Computed properties of TaNbW6Si6Ge2 (Fmm2)

This crystal was built from TaTi3Si3Ge (Pm; itself made from TiSi by substitution) by replacing Ti by W, then replacing 50% of the Ta by Nb in an ordered pattern.

How was it computed?
The geometry is from PBEsol (VASP, 500 eV cutoff) under symmetry constraints. Values from the machine-learned potential PET-MAD-S 1.6 follow a separate relaxation.

Computing times, on virtual CPUs of a shared server
Method | k-points | One run
PBEsol (VASP) | 7×7×7 | 3.7 min on 12 CPUs
rSCAN (VASP) | 7×7×7 | 2.4 min on 16 CPUs
PET-MAD-S 1.6 | n/a | under 1 s on 1 CPU
One run is the wall time to compute the 16-atom cell from scratch, at fixed geometry with those k-points, plus any analysis of its bands, orbitals and charges, which differs between methods.

The density of states is a broadened average over interpolated bands, and can be 20% or more from the value at the Fermi level itself. The k-mesh alone can make changes of about 3% in the density of states, so its trend here is hardly resolved.

Where are the atoms?
data_TaNbW6Si6Ge2
_symmetry_space_group_name_H-M 'Fmm2'
_symmetry_Int_Tables_number 42
_cell_length_a 5.46
_cell_length_b 9.691
_cell_length_c 18.113
_cell_angle_alpha 90
_cell_angle_beta 90
_cell_angle_gamma 90
loop_
_atom_site_label
_atom_site_fract_x
_atom_site_fract_y
_atom_site_fract_z
Si1 0.25 0 0.3213
Si2 0.2508 0 0.077
Si3 0 0.2503 0.1253
W1 0.25 0.25 0.2483
W2 0 0 0.198
W3 0 0 0.6982
W4 0.25 0.25 0.0052
Ge1 0 0.2483 0.374
Nb1 0 0 0.4477
Ta1 0 0 0.9479

What is known of its stability?
At 0 K, PET-MAD-S 1.6 finds no imaginary vibration in a supercell of 64 atoms.

What does the calculation predict?
Property | Method and value
Formation energy (eV/atom) | PBEsol gives 0.012, PET-MAD-S 1.6 gives 0.102
Volume per atom (Å³) | PBEsol gives 14.98, PET-MAD-S 1.6 gives 15.02
Bulk modulus (GPa) | PET-MAD-S 1.6 gives 194
Density of states within 0.4 eV of E_F (states/eV per atom) | PBEsol gives 0.59

It has no band gap in PBEsol.